Crystal record: WRuSi (P-62m)

This crystal was built from MoRuSi (P-62m; itself made from ZrRuSi by substitution) by replacing Mo by W.

PBE: plane-wave DFT (VASP), gave the structure
PET-OMat-S: machine-learned potential, relaxed for itself

Computing times, on virtual CPUs of a shared server
Method | k-points | One run
PBE (VASP) | 6×6×8 | 2.7 min on 1 CPU
r2SCAN+rVV10 (VASP) | 6×6×8 | 3.5 min on 1 CPU
PET-OMat-S | n/a | under 1 s on 1 CPU
One run is the wall time to compute the 9-atom cell from scratch, at fixed geometry with those k-points, plus any analysis of its bands, orbitals and charges, which differs between methods.

The density of states is a broadened average over interpolated bands, and can be 20% or more from the value at the Fermi level itself.

{"space_group": "P-62m (No. 189)", "abc_angstrom": [6.176, 6.176, 3.867], "angles": [90, 90, 120], "sites": [["Si", "1b", 0, 0, 0.5], ["Si", "2c", 0.3333, 0.6667, 0], ["W", "3g", 0, 0.5772, 0.5], ["Ru", "3f", 0, 0.2531, 0]]}

Method | Formation energy (eV/atom) | Volume per atom (Å³) | Bulk modulus (GPa) | Density of states at E_F (states/eV per atom)
PBE | −0.227 | 14.20 | n/a | 1.14
PET-OMat-S | −0.237 | 14.15 | 258 | n/a

It has no band gap in PBE, and the states at the Fermi level are mainly W d and Ru d.

At 0 K, PET-OMat-S finds no imaginary vibration in a supercell of 72 atoms.